Tetragonal Nb3Fe2Cu from first principles

Nb3Fe2Cu was derived from Hf3Fe2Cu (P4/mmm) by replacing Hf by Nb.

How was it computed?
We optimised the atoms and lattice with plane-wave PBEsol in GPAW, keeping the symmetry. We then ran MS-PBEl (VASP) on the result. For comparison we relaxed it with r2SCAN (VASP).

Computing times, on virtual CPUs of a shared Intel Xeon server
Method | k-points | One run
PBEsol (GPAW) | 13×13×4 | 2.3 min on 8 CPUs
MS-PBEl (VASP) | 13×13×4 | not given
r2SCAN (VASP) | 13×13×4 | not given
PBEsol+DMFT (w2dynamics) | 14×14×4 | not given
One run is the wall time to compute the 6-atom cell from scratch, at fixed geometry with those k-points, plus any analysis of its bands, orbitals and charges, which differs between methods. DMFT's k-points and times are for primitive cells, which can have fewer atoms, and one run covers its bands and all the iterations of its loop.

MS-PBEl is a meta-GGA “made simple”, meant for molecules on metals. The density of states is a broadened average over interpolated bands, and can be 20% or more from the value at the Fermi level itself. Bulk Nb3Fe2Cu was computed with parallel spins. At its relaxed geometry under PBEsol, one antiparallel start ends about 55 meV per magnetic atom higher, and no other order was tried.

What does the calculation predict?
Formation energy (eV/atom): PBEsol gives 0.018
Spin moment per atom (μB): PBEsol gives 0.31, MS-PBEl gives 0.39, r2SCAN gives 0.43
Volume per atom (Å³): PBEsol gives 14.22
Density of states at E_F (states/eV per atom): PBEsol gives 0.96, MS-PBEl gives 0.86, r2SCAN gives 0.83

It has no band gap in PBEsol, and the states at the Fermi level are mainly Nb d and Fe d. The machine-learned potential MACE-MPA-0 has no result, as it relaxes the crystal to another structure. Dynamical mean-field theory (PBEsol+DMFT in w2dynamics; U = 6.6 eV and J = 0.82 eV on Fe d; U = 3 eV and J = 0.48 eV on Nb d) describes the paramagnet at 600 K. Such results depend on U and J. The paramagnet is a metal whose quasiparticles are damped, so its mass enhancement is rough. It has a mass enhancement of 2.1 and unscreened d moments of up to 0.9 μB.

Where are the atoms?
The crystal is tetragonal, P4/mmm (No. 123), with a = 3.058 Å, c = 9.123 Å. Its sites are Fe 2h (1/2, 1/2, 0.163); Cu 1d (1/2, 1/2, 1/2); Nb 1a (0, 0, 0), 2g (0, 0, 0.326).